Relaxed structures: WReS4

In WReS4 at 1 GPa, every W atom was replaced by Ti, Mo, Sn or Ta. Each began in the structure of WReS4, and the atoms and the lattice relaxed at 1 GPa within its symmetry.

WReS4 (P-6m2), at 1 GPa, spin-polarized, relaxed in r2SCAN+rVV10:
{"group": "P-6m2", "cell": {"a": 3.186, "c": 12.099}, "sites": [["Re", "1c", "1/3", "2/3", 0], ["S", "2h", "1/3", "2/3", 0.3713], ["S", "2i", "2/3", "1/3", 0.1252], ["W", "1f", "2/3", "1/3", 0.5]]}

TiReS4 (P-6m2), at 1 GPa, relaxed in rVV10:
{"group": "P-6m2", "cell": {"a": 3.316, "c": 11.724}, "sites": [["Re", "1c", "1/3", "2/3", 0], ["S", "2h", "1/3", "2/3", 0.3704], ["S", "2i", "2/3", "1/3", 0.1267], ["Ti", "1f", "2/3", "1/3", 0.5]]}

TiReS4 (P-6m2), at 1 GPa, relaxed in r2SCAN+rVV10:
{"group": "P-6m2", "cell": {"a": 3.277, "c": 11.715}, "sites": [["Re", "1c", "1/3", "2/3", 0], ["S", "2h", "1/3", "2/3", 0.3716], ["S", "2i", "2/3", "1/3", 0.1243], ["Ti", "1f", "2/3", "1/3", 0.5]]}

MoReS4 (P-6m2), at 1 GPa, spin-polarized, relaxed in rVV10:
{"group": "P-6m2", "cell": {"a": 3.227, "c": 12.06}, "sites": [["Mo", "1f", "2/3", "1/3", 0.5], ["Re", "1c", "1/3", "2/3", 0], ["S", "2h", "1/3", "2/3", 0.3696], ["S", "2i", "2/3", "1/3", 0.1277]]}

SnReS4 (P-6m2), at 1 GPa, relaxed in rVV10:
{"group": "P-6m2", "cell": {"a": 3.467, "c": 11.755}, "sites": [["Re", "1c", "1/3", "2/3", 0], ["S", "2h", "1/3", "2/3", 0.3588], ["S", "2i", "2/3", "1/3", 0.121], ["Sn", "1f", "2/3", "1/3", 0.5]]}

SnReS4 (P-6m2), at 1 GPa, relaxed in r2SCAN+rVV10:
{"group": "P-6m2", "cell": {"a": 3.409, "c": 11.794}, "sites": [["Re", "1c", "1/3", "2/3", 0], ["S", "2h", "1/3", "2/3", 0.3621], ["S", "2i", "2/3", "1/3", 0.1188], ["Sn", "1f", "2/3", "1/3", 0.5]]}

TaReS4 (P-6m2), at 1 GPa, relaxed in rVV10:
{"group": "P-6m2", "cell": {"a": 3.318, "c": 11.844}, "sites": [["Re", "1c", "1/3", "2/3", 0], ["S", "2h", "1/3", "2/3", 0.3662], ["S", "2i", "2/3", "1/3", 0.1252], ["Ta", "1f", "2/3", "1/3", 0.5]]}

TaReS4 (P-6m2), at 1 GPa, relaxed in r2SCAN+rVV10:
{"group": "P-6m2", "cell": {"a": 3.275, "c": 11.8}, "sites": [["Re", "1c", "1/3", "2/3", 0], ["S", "2h", "1/3", "2/3", 0.3675], ["S", "2i", "2/3", "1/3", 0.1235], ["Ta", "1f", "2/3", "1/3", 0.5]]}
